Orthorhombic Ru2AsTe from first principles

Ru2AsTe was built from Ru2PS (Pmm2; itself made from TaS by substitution) by replacing P by As, then replacing S by Te.

LDA: plane-wave DFT, gave the structure
r2SCAN: meta-GGA DFT, relaxed for itself

Computing times, on virtual CPUs of a shared Intel Xeon (Granite Rapids) server
Method | k-points | One run
LDA | 10×12×6 | 2 min on 1 CPU
r2SCAN | 10×12×6 | 3.1 min on 1 CPU
One run is the wall time to compute the 4-atom cell from scratch, at fixed geometry with those k-points, plus any analysis of its bands, orbitals and charges, which differs between methods.

A machine-learned potential finds that this structure, once disturbed, distorts and gains at least 116 meV per atom. The density of states is a broadened average over interpolated bands, and can be 20% or more from the value at the Fermi level itself. The Fermi velocity is from interpolated bands, which at times puts it 10 to 20% too low.

Orthorhombic, Pmm2 (No. 25), with a = 3.031 Å, b = 3.610 Å, c = 6.304 Å
As 1c (1/2, 0, 0.011)
Te 1d (1/2, 1/2, 0.500)
Ru 1a (0, 0, 0.714), 1b (0, 1/2, 0.108)

At 0 K, LDA finds it unstable against strain. In LDA it is unstable against its elements.

Property | Method and value
Formation energy (eV/atom) | LDA gives 0.092, r2SCAN gives 0.080
Volume per atom (Å³) | LDA gives 17.25, r2SCAN gives 18.11
Density of states at E_F (states/eV per atom) | LDA gives 0.49, r2SCAN gives 0.43
Highest phonon at Γ (cm⁻¹) | LDA gives 278
Mean Fermi velocity (10⁵ m/s) | LDA gives 3.7, r2SCAN gives 4.0

It has no band gap in LDA, and the states at the Fermi level are mainly Ru d. The machine-learned potential SevenNet-l3i5 has no result, as it relaxes the parent to another structure.